Trigonal ScInPbI6 from first principles

This crystal was modelled from ScInPbBr6 (P312) by replacing Br by I.

How was it computed?
VASP relaxed the cell in PBEsol, with PBE PAW potentials (Sc_sv, In_d, I, Pb_d), a 450 eV cutoff, Gaussian smearing of 0.02 eV. That geometry also served for the hybrid HSE06 (VASP). A copy was also relaxed with the machine-learned potential SevenNet-l3i5.

Computing times, on virtual CPUs of a shared AMD EPYC server
Method | k-points | One run
PBEsol (VASP) | 4×4×4 | 2.8 min on 1 CPU
r2SCAN (VASP) | 4×4×4 | 4.8 min on 2 CPUs
DSH (VASP) | 2×2×2 | 3.6 min on 6 CPUs
HSE06 (VASP) | 3×3×3 | 8 min on 16 CPUs
SevenNet-l3i5 | n/a | under 1 s on 1 CPU
One run is the wall time to compute the 9-atom cell from scratch, at fixed geometry with those k-points, plus any analysis of its bands, orbitals and charges, which differs between methods. One run of DSH (VASP) leaves out the run for its permittivity. Semilocal runs correct the energies, forces and stresses of HSE06 (VASP) for a coarse k-mesh, and a single run's time leaves them out.

Spin-orbit coupling is left out of the properties listed below, though the crystal holds I and Pb. The formation energy's elemental references include the I2 molecule. The HSE06 k-mesh is coarse, which can put its gap about 0.05 eV off.

What does the calculation predict?
Band gap (eV): PBEsol gives 1.77, HSE06 gives 2.65
Formation energy (eV/atom): PBEsol gives −1.035, SevenNet-l3i5 gives −0.997
Volume per atom (Å³): PBEsol gives 41.69, SevenNet-l3i5 gives 47.10
Bulk modulus (GPa): PBEsol gives 15, SevenNet-l3i5 gives 8
Harmonic-mean electron mass (m_e): PBEsol gives 2.287, HSE06 gives 2.282
Harmonic-mean hole mass (m_e): PBEsol gives 1.32, HSE06 gives 1.21

In PBEsol the gap is indirect; the valence edge is mainly I p and In s; the conduction edge is mainly Sc d.

What is known of its stability?
At 0 K, PBEsol finds no imaginary vibration at the zone centre, though local-orbital WC in the program SIESTA finds a vibration that is very soft or unstable.

Where are the atoms?
The crystal is trigonal (P312). Its primitive cell in fractional coordinates:
a, b, c = 7.793, 7.793, 7.134 Å; α, β, γ = 90°, 90°, 120°
Sc 0.3333 0.6667 0
I 0.0425 0.3636 0.2391
I 0.6364 0.679 0.2391
I 0.321 0.9575 0.2391
I 0.6364 0.9575 0.7609
I 0.321 0.3636 0.7609
I 0.0425 0.679 0.7609
In 0.6667 0.3333 0.5
Pb 0 0 0